Computed properties of Ba2OsAlS6 (Fm-3m)

This crystal was built from Sr2OsGaO6 (Fm-3m) by replacing Sr by Ba, then replacing Ga by Al, then replacing O by S.

Structure relaxed by r2SCAN in our DFT code. Relaxed separately: PBEsol (our DFT code) and the machine-learned potential MACE-MPA-0.

Computing times, on virtual CPUs of a shared Intel Xeon (Granite Rapids) server
Method | k-points | One run
r2SCAN (our DFT code) | 7×7×7 | 24 s on 1 CPU
r2SCAN (VASP) | 7×7×7 | not given
PBEsol (our DFT code) | 7×7×7 | 16 s on 1 CPU
TPSS (VASP) | 7×7×7 | not given
MACE-MPA-0 | n/a | under 1 s on 1 CPU
One run is the wall time to compute the 10-atom cell from scratch, at fixed geometry with those k-points, plus any analysis of its bands, orbitals and charges, which differs between methods.

A machine-learned potential finds that this structure, once disturbed, distorts and gains at least 84 meV per atom. The formation energy's elemental references include the S8 molecule. The density of states is a broadened average over interpolated bands, and can be 20% or more from the value at the Fermi level itself.

The crystal is cubic (Fm-3m). Its primitive cell in POSCAR format:
Ba2OsAlS6
1.0
0 4.7595 4.7595
4.7595 0 4.7595
4.7595 4.7595 0
S Al Ba Os
6 1 2 1
Direct
0.7507 0.2493 0.2493
0.2493 0.7507 0.7507
0.2493 0.7507 0.2493
0.7507 0.2493 0.7507
0.2493 0.2493 0.7507
0.7507 0.7507 0.2493
0.5 0.5 0.5
0.25 0.25 0.25
0.75 0.75 0.75
0 0 0

At 0 K, PBEsol finds it unstable, with imaginary vibration at the zone centre (down to 109i cm⁻¹).

Property | Method and value
Formation energy (eV/atom) | r2SCAN gives −1.168, PBEsol gives −1.043, MACE-MPA-0 gives −0.953
Volume per atom (Å³) | r2SCAN gives 21.56, PBEsol gives 20.92, MACE-MPA-0 gives 21.98
Bulk modulus (GPa) | r2SCAN gives 83, PBEsol gives 84, MACE-MPA-0 gives 73
Density of states at E_F (states/eV per atom) | r2SCAN gives 0.75, PBEsol gives 0.74
Shear modulus (GPa) | r2SCAN gives 36, PBEsol gives 35, MACE-MPA-0 gives 18
Debye temperature from elasticity (K) | r2SCAN gives 312, PBEsol gives 307, MACE-MPA-0 gives 226

It has no band gap in r2SCAN, and the states at the Fermi level are mainly S p and Os d.